Relaxed structures: Fe2CoNi

In Fe2CoNi, every Fe atom was replaced by Mn, Cu, Mo or Ru. Each began in the structure of Fe2CoNi, and the atoms and the lattice relaxed within its symmetry.

Mn2CoNi (P2/m), spin-polarized, not the ground state, relaxed in PBE (Quantum ESPRESSO) (doubtful):
{"group": "P2/m", "cell": {"a": 2.451, "b": 4.048, "c": 4.642, "beta": 97.54}, "sites": [["Co", "1a", 0, 0, 0], ["Mn", "2n", 0.2368, 0.5, 0.7544], ["Ni", "1g", 0.5, 0, 0.5]]}

Cu2CoNi (P2/m), spin-polarized, unstable to distortion according to a learned potential, relaxed in PBE (Quantum ESPRESSO):
{"group": "P2/m", "cell": {"a": 2.451, "b": 4.218, "c": 4.455, "beta": 94.58}, "sites": [["Co", "1a", 0, 0, 0], ["Cu", "2n", 0.2564, 0.5, 0.7494], ["Ni", "1g", 0.5, 0, 0.5]]}

Mo2CoNi (Pmmm), relaxed in PBE (Quantum ESPRESSO):
{"group": "Pmmm", "cell": {"a": 2.639, "b": 3.742, "c": 5.273}, "sites": [["Co", "1a", 0, 0, 0], ["Mo", "2t", 0.5, 0.5, 0.2465], ["Ni", "1c", 0, 0, 0.5]]}

Mo2CoNi (P2/m), held on the lattice of Fe2CoNi, relaxed in PBE (Quantum ESPRESSO):
{"group": "P2/m", "cell": {"a": 2.455, "b": 3.987, "c": 4.741, "beta": 99.86}, "sites": [["Co", "1a", 0, 0, 0], ["Mo", "2n", 0.2522, 0.5, 0.7514], ["Ni", "1g", 0.5, 0, 0.5]]}
